Relaxed structures: MoN

In MoN, one N atom in 16 was replaced by C or P. All runs used one cell of 32 atoms, in which the atoms and the lattice relaxed.

C substituting for N in MoN (P63/mmc), 1 in 16, relaxed in PBEsol (VASP):
{"group": "P3m1", "cell": {"a": 5.674, "c": 11.301}, "sites": [["C", "1a", 0, 0, 0.3714], ["Mo", "1b", "1/3", "2/3", 0.0004], ["Mo", "1b", "1/3", "2/3", 0.2506], ["Mo", "1b", "1/3", "2/3", 0.5002], ["Mo", "1b", "1/3", "2/3", 0.7499], ["Mo", "3d", 0.3291, 0.1645, 0.499], ["Mo", "3d", 0.3331, 0.1666, 0.2501], ["Mo", "3d", 0.3335, 0.1668, 0.7499], ["Mo", "3d", 0.3336, 0.1668, 0.9999], ["N", "1a", 0, 0, 0.1294], ["N", "1c", "2/3", "1/3", 0.6316], ["N", "1c", "2/3", "1/3", 0.8714], ["N", "3d", 0.0022, 0.5011, 0.129], ["N", "3d", 0.1667, 0.3333, 0.6288], ["N", "3d", 0.1667, 0.3334, 0.8705], ["N", "3d", 0.5004, 0.0008, 0.3711]]}

P substituting for N in MoN (P63/mmc), 1 in 16, relaxed in PBEsol (VASP):
{"group": "P3m1", "cell": {"a": 5.725, "c": 11.409}, "sites": [["Mo", "1b", "1/3", "2/3", 0.2501], ["Mo", "1b", "1/3", "2/3", 0.5019], ["Mo", "1b", "1/3", "2/3", 0.7513], ["Mo", "1b", "1/3", "2/3", 0.9988], ["Mo", "3d", 0.3322, 0.1661, 0.7524], ["Mo", "3d", 0.3329, 0.1664, 0.9991], ["Mo", "3d", 0.3461, 0.173, 0.2433], ["Mo", "3d", 0.3558, 0.1779, 0.5062], ["N", "1a", 0, 0, 0.1254], ["N", "1c", "2/3", "1/3", 0.6404], ["N", "1c", "2/3", "1/3", 0.8719], ["N", "3d", 0.0062, 0.5031, 0.1239], ["N", "3d", 0.1665, 0.3331, 0.8705], ["N", "3d", 0.1679, 0.3357, 0.6302], ["N", "3d", 0.5022, 0.0044, 0.3686], ["P", "1a", 0, 0, 0.3774]]}
